Relaxed structures: NbSnS2Se2

One point defect at a time was put into NbSnS2Se2: Se vacancy; S-on-Se antisite; S interstitial. The perfect cell has 24 atoms. Its lattice was held, and the atoms relaxed.

NbSnS2Se2 (P-3m1), relaxed in rVV10:
{"group": "P-3m1", "cell": {"a": 3.649, "c": 12.054}, "sites": [["Nb", "1a", 0, 0, 0], ["S", "2d", "1/3", "2/3", 0.3733], ["Se", "2d", "1/3", "2/3", 0.8651], ["Sn", "1b", 0, 0, 0.5]]}

NbSnS2Se2 (P-3m1), relaxed in r2SCAN+D3(BJ)+SOC:
{"group": "P-3m1", "cell": {"a": 3.582, "c": 12.096}, "sites": [["Nb", "1a", 0, 0, 0], ["S", "2d", "1/3", "2/3", 0.6233], ["Se", "2d", "1/3", "2/3", 0.1324], ["Sn", "1b", 0, 0, 0.5]]}

A neutral Se vacancy in NbSnS2Se2 (P-3m1), 24-atom cell, relaxed in r2SCAN+D3(BJ):
{"group": "P3m1", "cell": {"a": 7.165, "c": 12.102}, "sites": [["Nb", "1c", "2/3", "1/3", 0.9956], ["Nb", "3d", 0.201, 0.402, 0.9938], ["S", "1a", 0, 0, 0.6249], ["S", "1b", "1/3", "2/3", 0.3782], ["S", "3d", 0.3289, 0.1645, 0.3762], ["S", "3d", 0.5026, 0.0052, 0.622], ["Se", "1b", "1/3", "2/3", 0.8372], ["Se", "3d", 0.3234, 0.1617, 0.8807], ["Se", "3d", 0.5013, 0.0025, 0.1372], ["Sn", "1c", "2/3", "1/3", 0.4953], ["Sn", "3d", 0.1665, 0.3329, 0.5012]]}

A neutral Se vacancy in NbSnS2Se2 (P-3m1), 24-atom cell, relaxed in rVV10:
{"group": "P3m1", "cell": {"a": 7.297, "c": 12.054}, "sites": [["Nb", "1c", "2/3", "1/3", 0.9961], ["Nb", "3d", 0.201, 0.402, 0.9941], ["S", "1a", 0, 0, 0.6286], ["S", "1b", "1/3", "2/3", 0.3752], ["S", "3d", 0.3272, 0.1636, 0.3722], ["S", "3d", 0.5035, 0.007, 0.6247], ["Se", "1b", "1/3", "2/3", 0.8343], ["Se", "3d", 0.3224, 0.1612, 0.8799], ["Se", "3d", 0.5009, 0.0018, 0.1401], ["Sn", "1c", "2/3", "1/3", 0.4931], ["Sn", "3d", 0.1664, 0.3329, 0.5014]]}

A neutral Se vacancy in NbSnS2Se2 (P-3m1), 24-atom cell, relaxed in r2SCAN+D3(BJ)+SOC:
{"group": "P3m1", "cell": {"a": 7.165, "c": 12.096}, "sites": [["Nb", "1c", "2/3", "1/3", 0.9957], ["Nb", "3d", 0.201, 0.402, 0.9938], ["S", "1a", 0, 0, 0.6249], ["S", "1b", "1/3", "2/3", 0.3781], ["S", "3d", 0.3289, 0.1644, 0.3762], ["S", "3d", 0.5026, 0.0052, 0.622], ["Se", "1b", "1/3", "2/3", 0.8371], ["Se", "3d", 0.3234, 0.1617, 0.8807], ["Se", "3d", 0.5013, 0.0025, 0.1373], ["Sn", "1c", "2/3", "1/3", 0.4953], ["Sn", "3d", 0.1665, 0.3329, 0.5012]]}

A neutral S-on-Se antisite in NbSnS2Se2 (P-3m1), 24-atom cell, relaxed in r2SCAN+D3(BJ):
{"group": "P3m1", "cell": {"a": 7.165, "c": 12.102}, "sites": [["Nb", "1c", "2/3", "1/3", 0.0028], ["Nb", "3d", 0.1635, 0.3269, 0.0019], ["S", "1a", 0, 0, 0.1205], ["S", "1a", 0, 0, 0.623], ["S", "1b", "1/3", "2/3", 0.3765], ["S", "3d", 0.3322, 0.1661, 0.3759], ["S", "3d", 0.5003, 0.0007, 0.6225], ["Se", "1b", "1/3", "2/3", 0.8716], ["Se", "3d", 0.0007, 0.5003, 0.134], ["Se", "3d", 0.3343, 0.1672, 0.8685], ["Sn", "1c", "2/3", "1/3", 0.4984], ["Sn", "3d", 0.1666, 0.3332, 0.4996]]}

A neutral S-on-Se antisite in NbSnS2Se2 (P-3m1), 24-atom cell, relaxed in rVV10:
{"group": "P3m1", "cell": {"a": 7.297, "c": 12.054}, "sites": [["Nb", "1a", 0, 0, 0.0036], ["Nb", "3d", 0.0079, 0.5039, 0.0021], ["S", "1b", "1/3", "2/3", 0.1225], ["S", "1b", "1/3", "2/3", 0.6264], ["S", "1c", "2/3", "1/3", 0.373], ["S", "3d", 0.1674, 0.3348, 0.3723], ["S", "3d", 0.3324, 0.1662, 0.6257], ["Se", "1c", "2/3", "1/3", 0.8698], ["Se", "3d", 0.1661, 0.3321, 0.8661], ["Se", "3d", 0.3341, 0.1671, 0.1366], ["Sn", "1a", 0, 0, 0.4979], ["Sn", "3d", 0.0001, 0.5001, 0.4995]]}

A neutral S-on-Se antisite in NbSnS2Se2 (P-3m1), 24-atom cell, relaxed in r2SCAN+D3(BJ)+SOC:
{"group": "P3m1", "cell": {"a": 7.165, "c": 12.096}, "sites": [["Nb", "1c", "2/3", "1/3", 0.0029], ["Nb", "3d", 0.1634, 0.3269, 0.0019], ["S", "1a", 0, 0, 0.1206], ["S", "1a", 0, 0, 0.623], ["S", "1b", "1/3", "2/3", 0.3765], ["S", "3d", 0.3322, 0.1661, 0.3759], ["S", "3d", 0.5003, 0.0007, 0.6225], ["Se", "1b", "1/3", "2/3", 0.8716], ["Se", "3d", 0.0007, 0.5004, 0.134], ["Se", "3d", 0.3343, 0.1672, 0.8685], ["Sn", "1c", "2/3", "1/3", 0.4984], ["Sn", "3d", 0.1666, 0.3332, 0.4995]]}

A neutral S interstitial in NbSnS2Se2 (P-3m1), 24-atom cell, relaxed in r2SCAN+D3(BJ):
25
Lattice="3.5825 -6.205 0 3.5825 6.205 0 0 0 12.1021" pbc="T T T"
S 5.521 -1.119 0.753
Se 3.533 -4.108 1.503
Se 1.561 -1.11 1.52
Se 3.533 2.306 1.52
Se 4.275 -0.4 2.345
S 3.649 -2.173 4.723
S 1.901 0.971 4.664
S 5.498 1.029 4.723
S 3.655 4.095 4.685
Sn 1.874 -3.15 6.223
Sn 0.098 -0.053 6.181
Sn 3.682 -0.057 6.173
Sn 1.886 3.045 6.181
S 3.687 -4.197 7.679
S 1.88 -1.086 7.66
S 5.455 -1.081 7.659
S 3.672 2.017 7.66
Se 1.877 0.985 10.155
Se 3.586 -2.061 10.44
Se 5.369 1.028 10.44
Se 3.559 4.15 10.415
Nb 0.303 0.188 11.917
Nb 1.779 2.746 11.917
Nb 5.336 3.124 11.888
Nb 3.436 0.084 12.043

A neutral S interstitial in NbSnS2Se2 (P-3m1), 24-atom cell, relaxed in rVV10:
25
Lattice="3.6487 -6.3197 0 3.6487 6.3197 0 0 0 12.0541" pbc="T T T"
S 5.628 -1.143 0.747
Se 3.607 -4.189 1.542
Se 1.584 -1.135 1.561
Se 3.6 2.356 1.561
Se 4.341 -0.4 2.368
S 1.936 0.989 4.589
S 3.714 4.175 4.612
S 3.707 -2.223 4.652
S 5.603 1.061 4.652
Sn 0.096 -0.052 6.142
Sn 3.748 -0.057 6.142
Sn 1.918 3.102 6.142
Sn 1.903 -3.205 6.195
S 3.752 -4.273 7.678
S 1.91 -1.107 7.66
S 5.554 -1.1 7.658
S 3.738 2.059 7.66
Se 1.911 1.003 10.096
Se 3.654 -2.105 10.379
Se 5.474 1.048 10.379
Se 3.63 4.224 10.357
Nb 5.448 3.174 11.841
Nb 0.318 0.188 11.889
Nb 1.821 2.79 11.889
Nb 3.5 0.086 11.998

A neutral S interstitial in NbSnS2Se2 (P-3m1), 24-atom cell, relaxed in r2SCAN+D3(BJ)+SOC:
25
Lattice="3.5825 -6.205 0 3.5825 6.205 0 0 0 12.0963" pbc="T T T"
S 5.519 -1.118 0.752
Se 3.532 -4.107 1.504
Se 1.558 -1.109 1.521
Se 3.53 2.307 1.521
Se 4.274 -0.399 2.345
S 3.652 -2.174 4.72
S 1.903 0.969 4.662
S 5.5 1.027 4.72
S 3.657 4.094 4.682
Sn 1.876 -3.151 6.22
Sn 0.1 -0.054 6.178
Sn 3.684 -0.059 6.169
Sn 1.888 3.043 6.178
S 3.688 -4.198 7.674
S 1.882 -1.087 7.656
S 5.457 -1.082 7.655
S 3.674 2.016 7.656
Se 1.876 0.985 10.149
Se 3.583 -2.06 10.435
Se 5.367 1.029 10.435
Se 3.558 4.151 10.41
Nb 0.301 0.19 11.911
Nb 1.778 2.747 11.911
Nb 5.336 3.124 11.884
Nb 3.434 0.086 12.038
